Relaxed structures: Hf3Al3C5

Biaxial strain was applied to Hf3Al3C5 in the (0001) plane. Positive strain is tensile. Indices refer to the conventional cell of the ordered crystal (P63/mmc). The atoms and the rest of the lattice relaxed, so that the only stress is the imposed one.

Hf3Al3C5 (P63/mmc), -0.5% biaxial strain in the (0001) plane, relaxed in PBE (VASP):
{"group": "P6_3/mmc", "cell": {"a": 3.312, "c": 27.554}, "sites": [["Al", "2b", 0, 0, 0.25], ["Al", "4f", "1/3", "2/3", 0.1762], ["C", "2c", "1/3", "2/3", 0.25], ["C", "4e", 0, 0, 0.1504], ["C", "4f", "1/3", "2/3", 0.0495], ["Hf", "2a", 0, 0, 0], ["Hf", "4f", "1/3", "2/3", 0.5942]]}

Hf3Al3C5 (P63/mmc), +0.5% biaxial strain in the (0001) plane, relaxed in PBE (VASP):
{"group": "P6_3/mmc", "cell": {"a": 3.345, "c": 27.417}, "sites": [["Al", "2b", 0, 0, 0.25], ["Al", "4f", "1/3", "2/3", 0.1761], ["C", "2c", "1/3", "2/3", 0.25], ["C", "4e", 0, 0, 0.1505], ["C", "4f", "1/3", "2/3", 0.0495], ["Hf", "2a", 0, 0, 0], ["Hf", "4f", "1/3", "2/3", 0.5942]]}

Hf3Al3C5 (P63/mmc), +1% biaxial strain in the (0001) plane, relaxed in PBE (VASP):
{"group": "P6_3/mmc", "cell": {"a": 3.362, "c": 27.349}, "sites": [["Al", "2b", 0, 0, 0.25], ["Al", "4f", "1/3", "2/3", 0.1761], ["C", "2c", "1/3", "2/3", 0.25], ["C", "4e", 0, 0, 0.1506], ["C", "4f", "1/3", "2/3", 0.0495], ["Hf", "2a", 0, 0, 0], ["Hf", "4f", "1/3", "2/3", 0.5942]]}

Hf3Al3C5 (P63/mmc), +1% biaxial strain in the (0001) plane, other dimensions held, relaxed in PBE (VASP):
{"group": "P6_3/mmc", "cell": {"a": 3.362, "c": 27.486}, "sites": [["Al", "2b", 0, 0, 0.25], ["Al", "4f", "1/3", "2/3", 0.176], ["C", "2c", "1/3", "2/3", 0.25], ["C", "4e", 0, 0, 0.1504], ["C", "4f", "1/3", "2/3", 0.0495], ["Hf", "2a", 0, 0, 0], ["Hf", "4f", "1/3", "2/3", 0.5941]]}
